Tetragonal Sn2PbSi from first principles

Sn2PbSi was built from Sn2GeSi (P-4m2; itself made from Si by substitution) by replacing Ge by Pb.

How was it computed?
We optimised the atoms and lattice with plane-wave PBEsol in GPAW, keeping the symmetry. For comparison we relaxed it with the machine-learned potential PET-MAD-S 1.6, TPSS (VASP) and PW91 (VASP).

Computing times, on virtual CPUs of a shared server
Method | k-points | One run
PBEsol (GPAW) | 8×8×6 | 1.9 min on 2 CPUs
PW91 (VASP) | 8×8×6 | not given
TPSS (VASP) | 8×8×6 | not given
PET-MAD-S 1.6 | n/a | under 1 s on 1 CPU
One run is the wall time to compute the 4-atom cell from scratch, at fixed geometry with those k-points, plus any analysis of its bands, orbitals and charges, which differs between methods.

The density of states is a broadened average over interpolated bands, and can be 20% or more from the value at the Fermi level itself. The orbitals' densities at the program's own Fermi level add up to more than the PBEsol density of states. Two such values in three are over 10% too low, and some by half.

Where are the atoms?
Tetragonal, P-4m2 (No. 115), with a = 4.453 Å, c = 6.425 Å
Si 1b (1/2, 1/2, 0)
Pb 1d (0, 0, 1/2)
Sn 2g (1/2, 0, 0.223)

What is known of its stability?
At 0 K, PBEsol finds no imaginary vibration at the zone centre. In PBEsol it is unstable against its elements.

What does the calculation predict?
Formation energy (eV/atom): PBEsol gives 0.208, PET-MAD-S 1.6 gives 0.194, TPSS gives 0.257, PW91 gives 0.219
Volume per atom (Å³): PBEsol gives 31.85, PET-MAD-S 1.6 gives 32.55, TPSS gives 33.18, PW91 gives 33.81
Bulk modulus (GPa): PET-MAD-S 1.6 gives 44, PW91 gives 39
Density of states at E_F (states/eV per atom): PBEsol gives 0.12, TPSS gives 0.13, PW91 gives 0.15
Shear modulus (GPa): PET-MAD-S 1.6 gives 20, PW91 gives 19
Debye temperature from elasticity (K): PET-MAD-S 1.6 gives 188, PW91 gives 186
Highest phonon at Γ (cm⁻¹): PBEsol gives 302, PET-MAD-S 1.6 gives 307, PW91 gives 289

It has no band gap in PBEsol. Local-orbital BLYP in the program SIESTA disagrees on the volume per atom, giving 36.74 Å³.